Relaxed structures: Ti3NbN4

In Ti3NbN4, every Ti atom was replaced by Zr, Mo or Hf. Each began in the structure of Ti3NbN4, and the atoms and the lattice relaxed within its symmetry.

Zr3NbN4 (Pm-3m), relaxed in PBE (VASP):
{"group": "Pm-3m", "cell": {"a": 4.552}, "sites": [["N", "1b", 0.5, 0.5, 0.5], ["N", "3d", 0, 0, 0.5], ["Nb", "1a", 0, 0, 0], ["Zr", "3c", 0, 0.5, 0.5]]}

Hf3NbN4 (Pm-3m), relaxed in PBE (VASP):
{"group": "Pm-3m", "cell": {"a": 4.507}, "sites": [["Hf", "3c", 0, 0.5, 0.5], ["N", "1b", 0.5, 0.5, 0.5], ["N", "3d", 0, 0, 0.5], ["Nb", "1a", 0, 0, 0]]}

Hf3NbN4 (Pm-3m), held on the lattice of Ti3NbN4, relaxed in PBE (VASP):
{"group": "Pm-3m", "cell": {"a": 4.299}, "sites": [["Hf", "3c", 0, 0.5, 0.5], ["N", "1b", 0.5, 0.5, 0.5], ["N", "3d", 0, 0, 0.5], ["Nb", "1a", 0, 0, 0]]}
